Relaxed structures: HfTi5N4O6

In HfTi5N4O6, one N atom in 12 (site 1 of 4) was replaced by Si, P or S. All runs used one cell of 48 atoms, in which the atoms and the lattice relaxed.

HfTi5N4O6 (Cm), relaxed in r2SCAN:
{"group": "Cm", "cell": {"a": 9.92, "b": 3.867, "c": 9.892, "beta": 90.55}, "sites": [["Hf", "2a", 0.1411, 0, 0.9396], ["N", "2a", 0.1944, 0.5, 0.5735], ["N", "2a", 0.2026, 0.5, 0.9186], ["N", "2a", 0.3061, 0, 0.4236], ["N", "2a", 0.3095, 0, 0.0863], ["O", "2a", 0.0412, 0, 0.123], ["O", "2a", 0.0443, 0, 0.3841], ["O", "2a", 0.2481, 0.5, 0.2522], ["O", "2a", 0.2511, 0, 0.743], ["O", "2a", 0.4477, 0.5, 0.8828], ["O", "2a", 0.4558, 0.5, 0.6179], ["Ti", "2a", 0.1445, 0, 0.5486], ["Ti", "2a", 0.1986, 0, 0.2512], ["Ti", "2a", 0.3023, 0.5, 0.746], ["Ti", "2a", 0.3561, 0.5, 0.4486], ["Ti", "2a", 0.3565, 0.5, 0.0611]]}

HfTi5N4O6 (Cm), relaxed in r2SCAN+D3(BJ)-ATM:
{"group": "Cm", "cell": {"a": 9.894, "b": 3.862, "c": 9.87, "beta": 90.55}, "sites": [["Hf", "2a", 0.1411, 0, 0.9396], ["N", "2a", 0.194, 0.5, 0.5734], ["N", "2a", 0.2023, 0.5, 0.9186], ["N", "2a", 0.3066, 0, 0.4237], ["N", "2a", 0.3099, 0, 0.0863], ["O", "2a", 0.0412, 0, 0.1232], ["O", "2a", 0.0442, 0, 0.3838], ["O", "2a", 0.2481, 0.5, 0.2523], ["O", "2a", 0.2512, 0, 0.7428], ["O", "2a", 0.4476, 0.5, 0.8827], ["O", "2a", 0.456, 0.5, 0.6181], ["Ti", "2a", 0.1444, 0, 0.5489], ["Ti", "2a", 0.1987, 0, 0.2514], ["Ti", "2a", 0.3021, 0.5, 0.7458], ["Ti", "2a", 0.3562, 0.5, 0.4482], ["Ti", "2a", 0.3565, 0.5, 0.0613]]}

Si substituting for N (site 1 of 4) in HfTi5N4O6 (Cm), 1 in 12, spin-polarized, relaxed in r2SCAN:
48
Lattice="-5.0114 5.857 0.0423 5.0114 5.857 -0.0423 0.0839 0 -9.993" pbc="T T T"
Hf 1.413 3.912 -9.416
Hf 1.413 7.802 -9.416
Hf -3.605 5.857 -9.305
N 2.031 5.857 -9.189
N -3.005 3.896 -9.123
N -3.005 7.818 -9.123
O -0.513 3.952 -8.854
O -0.513 7.762 -8.854
O 4.501 5.857 -8.824
Ti -1.925 3.908 -7.531
O 2.565 3.916 -7.467
Ti 3.079 5.857 -7.528
Ti -1.925 7.806 -7.531
O 2.565 7.798 -7.467
O -2.393 5.857 -7.438
O -0.238 3.646 -6.305
O -0.238 8.068 -6.305
O 4.658 5.857 -6.202
N 2.02 5.857 -5.783
N -2.841 3.906 -5.72
N -2.841 7.808 -5.72
Ti 1.578 3.91 -5.561
Ti 1.578 7.804 -5.561
Ti -3.395 5.857 -5.428
Ti -1.166 3.55 -4.698
Ti -1.166 8.164 -4.698
Ti 3.699 5.857 -4.578
N 3.13 4.009 -4.183
N 3.13 7.705 -4.183
Si -1.284 5.857 -3.98
O 0.593 3.749 -3.916
O 0.593 7.965 -3.916
O -4.461 5.857 -3.829
Ti 1.966 3.882 -2.484
Ti 1.966 7.832 -2.484
O 2.372 5.857 -2.399
O -2.719 3.889 -2.302
Ti -3.178 5.857 -2.323
O -2.719 7.825 -2.302
O 0.31 3.94 -1.25
O 0.31 7.773 -1.25
O -4.747 5.857 -1.124
N 3.022 3.898 -0.816
N 3.022 7.816 -0.816
N -2.023 5.857 -0.745
Ti -1.524 3.91 -0.632
Ti 3.448 5.857 -0.641
Ti -1.524 7.804 -0.632

Si substituting for N (site 1 of 4) in HfTi5N4O6 (Cm), 1 in 12, spin-polarized, relaxed in PBEsol:
48
Lattice="-4.9715 5.8576 0.0338 4.9715 5.8576 -0.0338 0.0667 0 -9.9275" pbc="T T T"
Hf 1.401 3.913 -9.348
Hf -3.575 5.858 -9.257
Hf 1.401 7.803 -9.348
N -2.987 3.897 -9.082
N 2.006 5.858 -9.137
N -2.987 7.818 -9.082
O -0.518 3.953 -8.785
O 4.459 5.858 -8.759
O -0.518 7.762 -8.785
Ti -1.931 3.906 -7.469
Ti 3.039 5.858 -7.469
Ti -1.931 7.809 -7.469
O 2.524 3.918 -7.414
O -2.381 5.858 -7.386
O 2.524 7.797 -7.414
O -0.27 3.628 -6.26
O -0.27 8.088 -6.26
O 4.611 5.858 -6.161
N -2.857 3.898 -5.675
N 1.974 5.858 -5.741
N -2.857 7.817 -5.675
Ti 1.539 3.925 -5.517
Ti 1.539 7.79 -5.517
Ti -3.357 5.858 -5.387
Ti -1.204 3.549 -4.655
Ti -1.204 8.166 -4.655
Ti 3.66 5.858 -4.544
N 3.084 4.018 -4.165
N 3.084 7.698 -4.165
Si -1.245 5.858 -3.983
O 0.548 3.817 -3.87
O 0.548 7.899 -3.87
O -4.435 5.858 -3.802
Ti 1.95 3.882 -2.46
Ti 1.95 7.833 -2.46
O 2.373 5.858 -2.386
O -2.681 3.886 -2.321
Ti -3.13 5.858 -2.322
O -2.681 7.83 -2.321
O 0.32 3.937 -1.244
O 0.32 7.778 -1.244
O -4.69 5.858 -1.139
N 3.019 3.897 -0.806
N -1.98 5.858 -0.752
N 3.019 7.818 -0.806
Ti -1.513 3.906 -0.625
Ti 3.424 5.858 -0.64
Ti -1.513 7.809 -0.625

Si substituting for N (site 1 of 4) in HfTi5N4O6 (Cm), 1 in 12, spin-polarized, relaxed in r2SCAN+D3(BJ)-ATM:
48
Lattice="-4.9967 5.8524 0.0388 4.9967 5.8524 -0.0388 0.077 0 -9.961" pbc="T T T"
Hf 1.406 3.909 -9.383
Hf 1.406 7.796 -9.383
Hf -3.598 5.852 -9.28
N 2.018 5.852 -9.158
N -3.004 3.893 -9.097
N -3.004 7.812 -9.097
O -0.516 3.953 -8.824
O 4.483 5.852 -8.792
O -0.516 7.752 -8.824
Ti -1.926 3.906 -7.503
Ti 3.063 5.852 -7.496
Ti -1.926 7.799 -7.503
O 2.553 3.912 -7.439
O -2.39 5.852 -7.413
O 2.553 7.793 -7.439
O -0.248 3.638 -6.285
O -0.248 8.067 -6.285
O 4.636 5.852 -6.18
N 1.998 5.852 -5.761
N -2.844 3.904 -5.7
N -2.844 7.801 -5.7
Ti 1.564 3.907 -5.544
Ti 1.564 7.798 -5.544
Ti -3.392 5.852 -5.416
Ti -1.173 3.546 -4.674
Ti -1.173 8.159 -4.674
Ti 3.68 5.852 -4.552
N 3.114 4.008 -4.169
N 3.114 7.697 -4.169
Si -1.271 5.852 -3.977
O 0.583 3.736 -3.898
O 0.583 7.969 -3.898
O -4.456 5.852 -3.816
Ti 1.96 3.879 -2.474
Ti 1.96 7.826 -2.474
O 2.368 5.852 -2.397
O -2.702 3.886 -2.308
Ti -3.163 5.852 -2.326
O -2.702 7.818 -2.308
O 0.314 3.938 -1.249
O 0.314 7.767 -1.249
O -4.728 5.852 -1.13
N 3.021 3.895 -0.813
N 3.021 7.81 -0.813
N -2.009 5.852 -0.748
Ti -1.518 3.908 -0.632
Ti 3.441 5.852 -0.638
Ti -1.518 7.797 -0.632

P substituting for N (site 1 of 4) in HfTi5N4O6 (Cm), 1 in 12, relaxed in r2SCAN:
48
Lattice="-5.0029 5.8524 0.031 5.0029 5.8524 -0.031 0.0613 0 -9.9724" pbc="T T T"
Hf 1.4 3.91 -9.394
Hf 1.4 7.794 -9.394
Hf -3.609 5.852 -9.295
N 2.016 5.852 -9.17
N -3.007 3.892 -9.118
N -3.007 7.813 -9.118
O -0.522 3.936 -8.83
O 4.475 5.852 -8.809
O -0.522 7.769 -8.83
Ti -1.941 3.892 -7.508
Ti 3.05 5.852 -7.486
Ti -1.941 7.813 -7.508
O 2.546 3.911 -7.446
O -2.424 5.852 -7.41
O 2.546 7.794 -7.446
O -0.29 3.696 -6.258
O -0.29 8.009 -6.258
O 4.615 5.852 -6.192
N 2 5.852 -5.754
N -2.888 3.896 -5.725
N -2.888 7.809 -5.725
Ti 1.554 3.885 -5.528
Ti 1.554 7.82 -5.528
Ti -3.4 5.852 -5.445
Ti -1.211 3.611 -4.642
Ti 3.666 5.852 -4.559
Ti -1.211 8.094 -4.642
N 3.121 3.982 -4.184
N 3.121 7.723 -4.184
P -1.391 5.852 -3.999
O 0.584 3.674 -3.903
O 0.584 8.031 -3.903
O -4.449 5.852 -3.849
Ti 1.958 3.888 -2.479
Ti 1.958 7.817 -2.479
O 2.388 5.852 -2.43
O -2.682 3.887 -2.325
Ti -3.134 5.852 -2.339
O -2.682 7.818 -2.325
O 0.324 3.939 -1.248
O 0.324 7.765 -1.248
O -4.707 5.852 -1.148
N 3.027 3.9 -0.822
N 3.027 7.805 -0.822
N -2.01 5.852 -0.743
Ti -1.515 3.908 -0.632
Ti 3.466 5.852 -0.625
Ti -1.515 7.797 -0.632

P substituting for N (site 1 of 4) in HfTi5N4O6 (Cm), 1 in 12, relaxed in PBEsol:
48
Lattice="-4.9731 5.8447 0.0258 4.9731 5.8447 -0.0258 0.051 0 -9.9095" pbc="T T T"
Hf 1.391 3.904 -9.333
Hf 1.391 7.785 -9.333
Hf -3.587 5.845 -9.246
N -2.991 3.888 -9.075
N 1.999 5.845 -9.117
N -2.991 7.801 -9.075
O -0.525 3.932 -8.766
O -0.525 7.757 -8.766
O 4.443 5.845 -8.746
Ti -1.944 3.887 -7.451
Ti -1.944 7.803 -7.451
O 2.52 3.905 -7.394
O -2.418 5.845 -7.361
Ti 3.019 5.845 -7.431
O 2.52 7.785 -7.394
O -0.307 3.69 -6.219
O 4.582 5.845 -6.152
O -0.307 8 -6.219
N -2.895 3.891 -5.681
N 1.967 5.845 -5.711
N -2.895 7.799 -5.681
Ti 1.53 3.887 -5.486
Ti 1.53 7.802 -5.486
Ti -3.387 5.845 -5.411
Ti -1.231 3.607 -4.604
Ti -1.231 8.083 -4.604
Ti 3.632 5.845 -4.524
N 3.09 3.983 -4.163
N 3.09 7.707 -4.163
P -1.37 5.845 -3.993
O 0.561 3.68 -3.863
O 0.561 8.009 -3.863
O -4.436 5.845 -3.819
Ti 1.951 3.881 -2.461
Ti 1.951 7.808 -2.461
O 2.386 5.845 -2.417
O -2.646 3.882 -2.339
Ti -3.102 5.845 -2.335
O -2.646 7.808 -2.339
O 0.33 3.934 -1.245
O -4.67 5.845 -1.156
O 0.33 7.755 -1.245
N 3.024 3.893 -0.811
N 3.024 7.797 -0.811
N -1.981 5.845 -0.745
Ti -1.506 3.901 -0.627
Ti 3.445 5.845 -0.622
Ti -1.506 7.789 -0.627

P substituting for N (site 1 of 4) in HfTi5N4O6 (Cm), 1 in 12, relaxed in r2SCAN+D3(BJ)-ATM:
48
Lattice="-4.9868 5.8473 0.0288 4.9868 5.8473 -0.0288 0.057 0 -9.9409" pbc="T T T"
Hf 1.394 3.907 -9.362
Hf 1.394 7.788 -9.362
Hf -3.599 5.847 -9.269
N -3.003 3.889 -9.092
N 2.004 5.847 -9.14
N -3.003 7.805 -9.092
O -0.524 3.935 -8.8
O 4.458 5.847 -8.778
O -0.524 7.76 -8.8
Ti -1.94 3.889 -7.48
Ti 3.035 5.847 -7.457
Ti -1.94 7.805 -7.48
O 2.535 3.907 -7.419
O -2.418 5.847 -7.385
O 2.535 7.788 -7.419
O -0.296 3.69 -6.238
O 4.598 5.847 -6.171
O -0.296 8.004 -6.238
N -2.889 3.893 -5.705
N 1.981 5.847 -5.732
N -2.889 7.802 -5.705
Ti 1.54 3.883 -5.512
Ti 1.54 7.812 -5.512
Ti -3.395 5.847 -5.433
Ti -1.217 3.607 -4.618
Ti -1.217 8.088 -4.618
Ti 3.649 5.847 -4.535
N 3.107 3.981 -4.171
N 3.107 7.714 -4.171
P -1.376 5.847 -3.994
O 0.576 3.663 -3.885
O 0.576 8.032 -3.885
O -4.44 5.847 -3.835
Ti 1.952 3.885 -2.471
Ti 1.952 7.81 -2.471
O 2.383 5.847 -2.426
O -2.664 3.883 -2.331
Ti -3.116 5.847 -2.34
O -2.664 7.812 -2.331
O 0.326 3.937 -1.248
O -4.688 5.847 -1.152
O 0.326 7.757 -1.248
N 3.025 3.896 -0.819
N 3.025 7.799 -0.819
N -1.996 5.847 -0.744
Ti -1.508 3.904 -0.632
Ti 3.457 5.847 -0.625
Ti -1.508 7.79 -0.632

S substituting for N (site 1 of 4) in HfTi5N4O6 (Cm), 1 in 12, relaxed in r2SCAN:
48
Lattice="-4.9699 5.8811 0.0147 4.9699 5.8811 -0.0147 0.0289 0 -9.9413" pbc="T T T"
Hf 1.375 3.923 -9.349
Hf -3.588 5.881 -9.271
Hf 1.375 7.839 -9.349
N -3.01 3.912 -9.115
N 1.974 5.881 -9.143
N -3.01 7.85 -9.115
O -0.542 3.952 -8.796
O 4.423 5.881 -8.786
O -0.542 7.81 -8.796
Ti -1.965 3.907 -7.462
Ti -1.965 7.855 -7.462
O 2.514 3.927 -7.424
O -2.435 5.881 -7.402
Ti 2.991 5.881 -7.442
O 2.514 7.835 -7.424
O -0.346 3.721 -6.211
O 4.587 5.881 -6.166
O -0.346 8.041 -6.211
N -2.927 3.926 -5.71
N 1.961 5.881 -5.733
N -2.927 7.836 -5.71
Ti 1.512 3.905 -5.503
Ti -3.498 5.881 -5.491
Ti 1.512 7.857 -5.503
Ti -1.266 3.631 -4.582
Ti -1.266 8.131 -4.582
Ti 3.597 5.881 -4.487
N 3.102 3.995 -4.165
N 3.102 7.767 -4.165
S -1.399 5.881 -4.026
O 0.545 3.711 -3.871
O -4.431 5.881 -3.854
O 0.545 8.052 -3.871
Ti 1.947 3.911 -2.47
O 2.38 5.881 -2.453
Ti 1.947 7.851 -2.47
O -2.608 3.913 -2.389
O -2.608 7.849 -2.389
Ti -3.104 5.881 -2.312
O 0.342 3.947 -1.241
O -4.638 5.881 -1.182
O 0.342 7.815 -1.241
N 3.028 3.922 -0.822
N -1.974 5.881 -0.77
N 3.028 7.84 -0.822
Ti -1.498 3.91 -0.631
Ti 3.441 5.881 -0.598
Ti -1.498 7.852 -0.631

S substituting for N (site 1 of 4) in HfTi5N4O6 (Cm), 1 in 12, relaxed in PBEsol:
48
Lattice="-4.9413 5.8708 0.0106 4.9413 5.8708 -0.0106 0.0208 0 -9.8836" pbc="T T T"
Hf 1.367 3.916 -9.295
Hf 1.367 7.826 -9.295
Hf -3.569 5.871 -9.226
N -2.994 3.907 -9.075
N 1.957 5.871 -9.095
N -2.994 7.834 -9.075
O -0.544 3.947 -8.738
O 4.392 5.871 -8.726
O -0.544 7.795 -8.738
Ti -1.967 3.9 -7.411
O 2.49 3.92 -7.375
O -2.43 5.871 -7.355
Ti 2.96 5.871 -7.393
Ti -1.967 7.841 -7.411
O 2.49 7.822 -7.375
O -0.357 3.72 -6.175
O -0.357 8.021 -6.175
O 4.552 5.871 -6.132
N -2.931 3.918 -5.668
N 1.932 5.871 -5.69
N -2.931 7.824 -5.668
Ti 1.492 3.903 -5.464
Ti -3.48 5.871 -5.458
Ti 1.492 7.839 -5.464
Ti -1.28 3.627 -4.546
Ti 3.565 5.871 -4.46
Ti -1.28 8.115 -4.546
N 3.077 3.993 -4.144
N 3.077 7.748 -4.144
S -1.388 5.871 -4.023
O 0.527 3.712 -3.836
O -4.415 5.871 -3.828
O 0.527 8.03 -3.836
Ti 1.944 3.905 -2.453
Ti 1.944 7.836 -2.453
O -2.575 3.908 -2.403
O 2.368 5.871 -2.438
O -2.575 7.833 -2.403
Ti -3.073 5.871 -2.31
O 0.346 3.939 -1.238
O -4.607 5.871 -1.187
O 0.346 7.803 -1.238
N 3.025 3.913 -0.813
N -1.946 5.871 -0.769
N 3.025 7.828 -0.813
Ti -1.49 3.904 -0.626
Ti 3.421 5.871 -0.596
Ti -1.49 7.837 -0.626

S substituting for N (site 1 of 4) in HfTi5N4O6 (Cm), 1 in 12, relaxed in r2SCAN+D3(BJ)-ATM:
48
Lattice="-4.9533 5.8767 0.0128 4.9533 5.8767 -0.0128 0.0251 0 -9.9093" pbc="T T T"
Hf 1.37 3.92 -9.316
Hf 1.37 7.833 -9.316
Hf -3.578 5.877 -9.245
N -3.005 3.91 -9.088
N 1.962 5.877 -9.114
N -3.005 7.843 -9.088
O -0.542 3.951 -8.766
O 4.406 5.877 -8.755
O -0.542 7.803 -8.766
Ti -1.963 3.905 -7.432
O 2.504 3.924 -7.396
O -2.427 5.877 -7.376
Ti 2.975 5.877 -7.414
Ti -1.963 7.848 -7.432
O 2.504 7.829 -7.396
O -0.352 3.72 -6.189
O -0.352 8.034 -6.189
O 4.568 5.877 -6.147
N -2.929 3.923 -5.689
N 1.942 5.877 -5.712
N -2.929 7.83 -5.689
Ti 1.497 3.903 -5.486
Ti -3.489 5.877 -5.478
Ti 1.497 7.85 -5.486
Ti -1.273 3.627 -4.553
Ti -1.273 8.126 -4.553
Ti 3.58 5.877 -4.466
N 3.089 3.996 -4.151
N 3.089 7.757 -4.151
S -1.381 5.877 -4.023
O 0.536 3.699 -3.853
O 0.536 8.055 -3.853
O -4.42 5.877 -3.84
Ti 1.941 3.91 -2.462
Ti 1.941 7.844 -2.462
O -2.587 3.91 -2.398
O 2.369 5.877 -2.445
O -2.587 7.843 -2.398
Ti -3.085 5.877 -2.315
O 0.344 3.945 -1.239
O -4.619 5.877 -1.186
O 0.344 7.808 -1.239
N 3.026 3.918 -0.819
N -1.96 5.877 -0.772
N 3.026 7.836 -0.819
Ti -1.491 3.907 -0.629
Ti 3.432 5.877 -0.598
Ti -1.491 7.846 -0.629
